Relaxed structures: Co4Pt3Mn2

Biaxial strain was applied to Co4Pt3Mn2 in the (001) plane. Positive strain is tensile. Indices refer to the conventional cell of the ordered crystal (C2/m). The atoms and the rest of the lattice relaxed, so that the only stress is the imposed one.

Co4Pt3Mn2 (C2/m), spin-polarized, relaxed in r2SCAN:
{"group": "C2/m", "cell": {"a": 11.61, "b": 3.757, "c": 5.889, "beta": 110.61}, "sites": [["Co", "4i", 0.1184, 0, 0.7059], ["Co", "4i", 0.1634, 0.5, 0.9924], ["Mn", "4i", 0.2225, 0, 0.3136], ["Pt", "2a", 0, 0, 0], ["Pt", "4i", 0.0624, 0.5, 0.3512]]}

Co4Pt3Mn2 (C2/m), -1.2% biaxial strain in the (001) plane, spin-polarized, relaxed in PBEsol:
{"group": "C2/m", "cell": {"a": 10.912, "b": 3.604, "c": 5.97, "beta": 107.92}, "sites": [["Co", "4i", 0.1197, 0, 0.6847], ["Co", "4i", 0.1711, 0.5, 0.9935], ["Mn", "4i", 0.2251, 0, 0.3202], ["Pt", "2a", 0, 0, 0], ["Pt", "4i", 0.0615, 0.5, 0.3428]]}

Co4Pt3Mn2 (C2/m), -1.2% biaxial strain in the (001) plane, spin-polarized, relaxed in r2SCAN (doubtful):
{"group": "C2/m", "cell": {"a": 11.469, "b": 3.719, "c": 5.961, "beta": 109.98}, "sites": [["Co", "4i", 0.1169, 0, 0.702], ["Co", "4i", 0.1631, 0.5, 0.9895], ["Mn", "4i", 0.2233, 0, 0.3136], ["Pt", "2a", 0, 0, 0], ["Pt", "4i", 0.062, 0.5, 0.3497]]}

Co4Pt3Mn2 (C2/m), -2.4% biaxial strain in the (001) plane, spin-polarized, relaxed in PBEsol:
{"group": "C2/m", "cell": {"a": 10.78, "b": 3.56, "c": 6.025, "beta": 107.52}, "sites": [["Co", "4i", 0.1201, 0, 0.6829], ["Co", "4i", 0.1723, 0.5, 0.9945], ["Mn", "4i", 0.2261, 0, 0.321], ["Pt", "2a", 0, 0, 0], ["Pt", "4i", 0.0614, 0.5, 0.3422]]}

Co4Pt3Mn2 (C2/m), -2.4% biaxial strain in the (001) plane, spin-polarized, relaxed in r2SCAN (doubtful):
{"group": "C2/m", "cell": {"a": 11.329, "b": 3.673, "c": 6.102, "beta": 109.03}, "sites": [["Co", "4i", 0.113, 0, 0.6906], ["Co", "4i", 0.1634, 0.5, 0.9884], ["Mn", "4i", 0.2251, 0, 0.315], ["Pt", "2a", 0, 0, 0], ["Pt", "4i", 0.0628, 0.5, 0.3478]]}

Co4Pt3Mn2 (C2/m), -3.6% biaxial strain in the (001) plane, spin-polarized, relaxed in PBEsol:
{"group": "C2/m", "cell": {"a": 10.647, "b": 3.516, "c": 6.055, "beta": 107.04}, "sites": [["Co", "4i", 0.1211, 0, 0.6798], ["Co", "4i", 0.174, 0.5, 0.9981], ["Mn", "4i", 0.2275, 0, 0.3213], ["Pt", "2a", 0, 0, 0], ["Pt", "4i", 0.0615, 0.5, 0.3415]]}

Co4Pt3Mn2 (C2/m), -3.6% biaxial strain in the (001) plane, spin-polarized, relaxed in r2SCAN (doubtful):
{"group": "C2/m", "cell": {"a": 11.191, "b": 3.628, "c": 6.2, "beta": 108.78}, "sites": [["Co", "4i", 0.1133, 0, 0.6892], ["Co", "4i", 0.1658, 0.5, 0.9928], ["Mn", "4i", 0.2256, 0, 0.3177], ["Pt", "2a", 0, 0, 0], ["Pt", "4i", 0.0619, 0.5, 0.347]]}

Co4Pt3Mn2 (C2/m), -3.6% biaxial strain in the (001) plane, other dimensions held, spin-polarized, relaxed in PBEsol (doubtful):
{"group": "C2/m", "cell": {"a": 10.648, "b": 3.516, "c": 5.892, "beta": 107.78}, "sites": [["Co", "4i", 0.1205, 0, 0.6806], ["Co", "4i", 0.1747, 0.5, 0], ["Mn", "4i", 0.2273, 0, 0.3136], ["Pt", "2a", 0, 0, 0], ["Pt", "4i", 0.065, 0.5, 0.3458]]}

Co4Pt3Mn2 (C2/m), -3.6% biaxial strain in the (001) plane, other dimensions held, spin-polarized, relaxed in r2SCAN (doubtful):
{"group": "C2/m", "cell": {"a": 11.191, "b": 3.628, "c": 5.858, "beta": 109.98}, "sites": [["Co", "4i", 0.1169, 0, 0.6981], ["Co", "4i", 0.1654, 0.5, 0.9902], ["Mn", "4i", 0.2241, 0, 0.3148], ["Pt", "2a", 0, 0, 0], ["Pt", "4i", 0.0619, 0.5, 0.3489]]}
